Relaxed structures: Zn2TiO4

In Zn2TiO4, one Zn atom in 8 (6-fold site) was replaced by Ge, Se or Bi. All runs used one cell of 28 atoms, in which the atoms and the lattice relaxed.

Ge substituting for Zn (6-fold site) in Zn2TiO4 (P4322), 1 in 8, relaxed in r2SCAN:
28
Lattice="6.0968 0 0.0556 0 5.9894 0 0.0775 0 8.4167" pbc="T T T"
O 1.659 0.104 0.018
Ge 0 1.419 0
Ti 3.048 1.432 0.028
O 1.627 2.883 0.185
Zn 4.603 4.443 1.126
O 2.988 1.591 1.993
O 0.196 4.407 2.11
Zn 1.545 5.978 2.139
O 0.222 1.604 2.189
Ti 1.519 2.999 2.163
O 3.001 4.415 2.282
Zn 4.577 1.528 3.198
O 1.676 3.119 4.118
Zn 0.039 4.555 4.208
Ti 3.087 4.583 4.236
O 1.658 5.855 4.23
O 4.517 5.855 4.242
O 4.499 3.119 4.354
Zn 1.597 1.528 5.274
O 3.173 4.415 6.19
O 5.953 1.604 6.283
Ti 4.656 2.999 6.309
Zn 4.629 5.978 6.334
O 5.979 4.407 6.362
O 3.187 1.591 6.479
Zn 1.571 4.443 7.347
O 4.548 2.883 8.288
O 4.516 0.104 8.454

Ge substituting for Zn (6-fold site) in Zn2TiO4 (P4322), 1 in 8, relaxed in PBEsol:
28
Lattice="6.0878 0 0.0563 0 5.9771 0 0.0787 0 8.3874" pbc="T T T"
O 4.43 0.103 0.043
Ge 0 1.431 0
Ti 3.044 1.428 0.028
O 1.619 2.873 0.18
Zn 4.604 4.434 1.122
O 2.986 1.593 1.988
O 0.197 4.397 2.102
Zn 1.542 5.966 2.127
O 0.22 1.605 2.176
Ti 1.527 2.993 2.159
O 3.002 4.401 2.271
Zn 4.574 1.523 3.184
O 1.681 3.109 4.109
Zn 0.039 4.539 4.194
Ti 3.083 4.574 4.222
O 1.654 5.844 4.216
O 4.512 5.844 4.228
O 4.486 3.109 4.335
Zn 1.592 1.523 5.26
O 3.164 4.401 6.172
O 5.947 1.605 6.267
Ti 4.64 2.993 6.284
O 5.969 4.397 6.342
Zn 4.624 5.966 6.317
O 3.18 1.593 6.455
Zn 1.563 4.434 7.322
O 4.548 2.873 8.263
O 1.736 0.103 8.4

Ge substituting for Zn (6-fold site) in Zn2TiO4 (P4322), 1 in 8, relaxed in r2SCAN+D3(BJ):
28
Lattice="6.0777 0 0.0562 0 5.9686 0 0.0784 0 8.3837" pbc="T T T"
O 1.648 0.103 0.017
Ge 0 1.414 0
Ti 3.039 1.427 0.028
O 1.612 2.868 0.178
Zn 4.593 4.427 1.122
O 2.977 1.585 1.989
O 0.194 4.394 2.102
Zn 1.54 5.959 2.13
O 0.216 1.597 2.171
Ti 1.515 2.989 2.155
O 2.993 4.401 2.269
Zn 4.563 1.522 3.182
O 1.669 3.109 4.107
Zn 0.039 4.538 4.192
Ti 3.078 4.568 4.22
O 1.651 5.838 4.214
O 4.505 5.838 4.226
O 4.487 3.109 4.333
Zn 1.593 1.522 5.258
O 3.164 4.401 6.171
O 5.94 1.597 6.269
Ti 4.641 2.989 6.285
O 5.962 4.394 6.338
Zn 4.616 5.959 6.31
O 3.18 1.585 6.451
Zn 1.563 4.427 7.318
O 4.544 2.868 8.262
O 4.508 0.103 8.423

Ge substituting for Zn (6-fold site) in Zn2TiO4 (P4322), 1 in 8, relaxed in HSE06:
28
Lattice="6.1076 0 0.0545 0 6.0009 0 0.0759 0 8.4398" pbc="T T T"
O 1.687 0.111 0.019
Ge 0 1.428 0
Ti 3.054 1.433 0.027
O 1.662 2.903 0.209
Zn 4.6 4.453 1.125
O 2.998 1.6 1.987
O 0.206 4.403 2.108
Zn 1.555 5.989 2.147
O 0.246 1.619 2.229
Ti 1.522 3.002 2.164
O 3.002 4.414 2.303
Zn 4.586 1.532 3.216
O 1.687 3.128 4.112
Zn 0.038 4.558 4.22
Ti 3.092 4.583 4.247
O 1.671 5.851 4.248
O 4.513 5.851 4.246
O 4.497 3.128 4.382
Zn 1.598 1.532 5.278
O 3.181 4.414 6.191
O 5.938 1.619 6.265
Ti 4.662 3.002 6.33
Zn 4.628 5.989 6.348
O 5.978 4.403 6.386
O 3.185 1.6 6.508
Zn 1.584 4.453 7.37
O 4.521 2.903 8.286
O 4.497 0.111 8.475

Se substituting for Zn (6-fold site) in Zn2TiO4 (P4322), 1 in 8, relaxed in r2SCAN:
28
Lattice="6.0638 0.0799 0.0427 0.077 6.0554 0.0602 0.056 0.0841 8.5111" pbc="T T T"
Ti 3.015 1.508 0.083
O 1.991 3.383 0.46
Zn 4.561 4.522 1.124
O 2.936 1.574 2.029
Ti 1.488 3.184 2.188
O 0.196 4.593 2.217
Zn 1.412 0.134 2.276
O 0.233 1.765 2.268
O 3.088 4.561 2.452
Zn 4.56 1.622 3.238
O 1.689 3.267 4.213
Ti 3.134 4.716 4.284
Zn 6.142 4.702 4.423
O 1.689 5.981 4.379
O 4.538 6.023 4.435
O 4.517 3.199 4.498
Zn 1.647 1.633 5.261
O 3.182 4.525 6.319
O 6.001 1.579 6.425
Ti 4.514 3.193 6.457
O 5.955 4.501 6.5
Zn 4.57 6.13 6.539
O 3.151 1.76 6.564
Zn 1.551 4.51 7.453
Se 0.337 1.463 8.196
O 1.621 0.187 8.377
O 4.53 2.994 8.376
O 4.221 6.153 8.55

Se substituting for Zn (6-fold site) in Zn2TiO4 (P4322), 1 in 8, relaxed in PBEsol:
28
Lattice="6.0281 0.0878 0.05 0.0846 6.0474 0.0525 0.0665 0.0735 8.4633" pbc="T T T"
Ti 2.94 1.51 0.051
O 2.028 3.392 0.435
Zn 4.548 4.527 1.099
O 2.928 1.586 2.017
Zn 1.442 0.103 2.243
O 0.244 1.744 2.191
Ti 1.532 3.175 2.168
O 0.207 4.559 2.187
O 3.092 4.543 2.441
Zn 4.544 1.623 3.203
O 1.69 3.25 4.183
Ti 3.116 4.715 4.286
Zn 6.102 4.686 4.368
O 1.678 5.975 4.351
O 4.522 6.024 4.402
O 4.505 3.181 4.466
Zn 1.61 1.631 5.251
O 3.183 4.517 6.279
O 5.955 1.601 6.432
Ti 4.531 3.171 6.416
O 3.106 1.778 6.539
O 5.945 4.495 6.458
Zn 4.582 6.122 6.498
Zn 1.562 4.525 7.407
Se 0.287 1.48 8.261
O 4.553 2.97 8.338
O 1.597 0.167 8.399
O 4.214 6.143 8.48

Se substituting for Zn (6-fold site) in Zn2TiO4 (P4322), 1 in 8, relaxed in r2SCAN+D3(BJ):
28
Lattice="6.0391 0.0869 0.0455 0.0839 6.0362 0.0585 0.0601 0.0818 8.4727" pbc="T T T"
Ti 2.99 1.511 0.075
O 2.001 3.378 0.453
Zn 4.553 4.512 1.117
O 2.929 1.577 2.025
Zn 1.42 0.117 2.245
O 0.239 1.751 2.247
Ti 1.497 3.167 2.181
O 0.196 4.57 2.205
O 3.079 4.556 2.439
Zn 4.547 1.622 3.218
O 1.69 3.256 4.194
Ti 3.125 4.712 4.272
Zn 6.118 4.693 4.392
O 1.681 5.965 4.358
O 4.526 6.017 4.416
O 4.51 3.193 4.473
Zn 1.635 1.628 5.24
O 3.178 4.516 6.291
O 5.98 1.581 6.411
Ti 4.513 3.181 6.426
O 3.133 1.761 6.536
O 5.942 4.493 6.469
Zn 4.567 6.114 6.511
Zn 1.553 4.502 7.417
Se 0.33 1.463 8.189
O 4.528 2.986 8.342
O 1.612 0.178 8.372
O 4.219 6.137 8.507

Se substituting for Zn (6-fold site) in Zn2TiO4 (P4322), 1 in 8, relaxed in HSE06:
28
Lattice="6.1558 0.0629 0.0537 0.0618 6.0189 0.0462 0.0723 0.0636 8.5016" pbc="T T T"
Ti 3.15 1.464 0.122
O 2.002 3.293 0.445
Zn 4.65 4.451 1.17
O 2.987 1.549 2.04
Ti 1.525 3.142 2.172
O 0.232 4.551 2.193
Zn 1.425 0.145 2.293
O 0.246 1.756 2.264
O 3.121 4.484 2.451
Zn 4.65 1.582 3.251
O 1.719 3.23 4.204
Ti 3.163 4.667 4.274
Zn 0.087 4.573 4.38
O 1.731 5.925 4.371
O 4.595 5.931 4.394
O 4.568 3.167 4.499
Zn 1.689 1.612 5.3
O 3.226 4.467 6.304
O 6.055 1.561 6.375
Ti 4.564 3.156 6.429
O 6.02 4.452 6.513
Zn 4.647 6.067 6.516
O 3.253 1.718 6.558
Zn 1.567 4.491 7.471
Se 0.282 1.48 8.136
O 1.669 0.317 8.261
O 4.575 2.936 8.366
O 4.216 6.039 8.58

Bi substituting for Zn (6-fold site) in Zn2TiO4 (P4322), 1 in 8, spin-polarized, relaxed in r2SCAN:
28
Lattice="6.1962 0 0.0988 0 6.0284 0 0.1368 0 8.4789" pbc="T T T"
Bi 0 1.427 0
Ti 3.098 1.489 0.049
O 1.75 0.038 0.07
O 1.733 2.989 0.204
Zn 4.708 4.482 1.208
O 3.09 1.61 2.072
O 0.239 4.426 2.148
Ti 1.633 3.02 2.224
Zn 1.661 6.001 2.206
O 0.293 1.602 2.304
O 3.083 4.43 2.333
Zn 4.681 1.536 3.294
O 1.745 3.15 4.166
Zn 0.068 4.592 4.239
Ti 3.167 4.605 4.289
O 1.728 5.874 4.281
O 4.605 5.874 4.297
O 4.589 3.15 4.412
Zn 1.652 1.536 5.284
O 3.25 4.43 6.245
O 6.04 1.602 6.274
Ti 4.7 3.02 6.354
O 6.094 4.426 6.429
Zn 4.672 6.001 6.372
O 3.243 1.61 6.505
Zn 1.625 4.482 7.37
O 4.6 2.989 8.373
O 4.583 0.038 8.508

Bi substituting for Zn (6-fold site) in Zn2TiO4 (P4322), 1 in 8, spin-polarized, relaxed in PBEsol:
28
Lattice="6.2043 0 0.0843 0 6.0045 0 0.1176 0 8.4479" pbc="T T T"
Bi 0 1.433 0
Ti 3.102 1.475 0.042
O 1.767 0.05 0.051
O 1.739 2.958 0.198
Zn 4.706 4.456 1.193
O 3.09 1.605 2.025
O 0.237 4.413 2.128
Ti 1.62 3.038 2.231
Zn 1.672 5.996 2.208
O 0.294 1.596 2.296
O 3.087 4.408 2.305
Zn 4.689 1.516 3.25
O 1.748 3.117 4.157
Zn 0.059 4.594 4.224
Ti 3.161 4.568 4.266
O 1.715 5.845 4.267
O 4.607 5.845 4.266
O 4.574 3.117 4.375
Zn 1.633 1.516 5.283
O 6.028 1.596 6.237
O 3.235 4.408 6.227
Ti 4.702 3.038 6.301
Zn 4.65 5.996 6.324
O 6.085 4.413 6.404
O 3.232 1.605 6.507
Zn 1.616 4.456 7.339
O 4.583 2.958 8.335
O 4.555 0.05 8.481

Bi substituting for Zn (6-fold site) in Zn2TiO4 (P4322), 1 in 8, spin-polarized, relaxed in r2SCAN+D3(BJ):
28
Lattice="6.1763 0 0.1038 0 6.0088 0 0.1437 0 8.446" pbc="T T T"
Bi 0 1.421 0
O 1.744 0.032 0.073
Ti 3.088 1.482 0.052
O 1.727 2.982 0.204
Zn 4.702 4.467 1.21
O 3.085 1.604 2.073
O 0.24 4.413 2.14
Ti 1.634 3.007 2.214
Zn 1.657 5.979 2.197
O 0.295 1.596 2.299
O 3.076 4.416 2.325
Zn 4.67 1.533 3.286
O 1.741 3.144 4.154
Zn 0.072 4.576 4.223
Ti 3.16 4.593 4.275
O 1.725 5.858 4.267
O 4.595 5.858 4.283
O 4.579 3.144 4.396
Zn 1.649 1.533 5.264
O 3.244 4.416 6.225
O 6.025 1.596 6.251
Ti 4.686 3.007 6.336
O 6.08 4.413 6.41
Zn 4.663 5.979 6.353
O 3.235 1.604 6.477
Zn 1.618 4.467 7.339
O 4.593 2.982 8.346
O 4.576 0.032 8.477
